Relaxed structures: YSc2InN4

The amount of C in YSc2InN4 was varied, by putting it in place of one N atom (next to 3 In and 3 Sc) in cells of 32 and 8 atoms. In each cell the atoms and the lattice relaxed.

C substituting for N (next to 3 In and 3 Sc) in YSc2InN4 (R-3m), 6.25% C, relaxed in PBEsol (Quantum ESPRESSO):
{"group": "R3m", "cell": {"a": 6.573, "c": 31.727}, "sites": [["C", "3a", 0, 0, 0.3748], ["In", "3a", 0, 0, 0.9999], ["In", "9b", 0.0018, 0.5009, 0.0006], ["N", "3a", 0, 0, 0.1219], ["N", "3a", 0, 0, 0.6246], ["N", "3a", 0, 0, 0.8781], ["N", "9b", 0.0032, 0.5016, 0.6224], ["N", "9b", 0.1668, 0.3336, 0.2117], ["N", "9b", 0.167, 0.3341, 0.71], ["N", "9b", 0.1672, 0.3345, 0.4551], ["Sc", "3a", 0, 0, 0.2523], ["Sc", "3a", 0, 0, 0.7479], ["Sc", "9b", 0.0022, 0.5011, 0.7478], ["Sc", "9b", 0.1669, 0.3338, 0.5857], ["Y", "3a", 0, 0, 0.4999], ["Y", "9b", 0.0004, 0.5002, 0.5002]]}

C substituting for N (next to 3 In and 3 Sc) in YSc2InN4 (R-3m), 25% C, relaxed in PBEsol (Quantum ESPRESSO):
8
Lattice="1.6439 2.8474 0 -1.6439 2.8474 0 0 -1.8982 10.7894" pbc="T T T"
In 0 0 0.022
N 0 1.898 1.495
Sc 0 3.796 2.62
N 0 0 3.969
Y 0 1.898 5.327
N 0 3.796 6.824
Sc 0 0 8.046
C 0 1.898 9.458
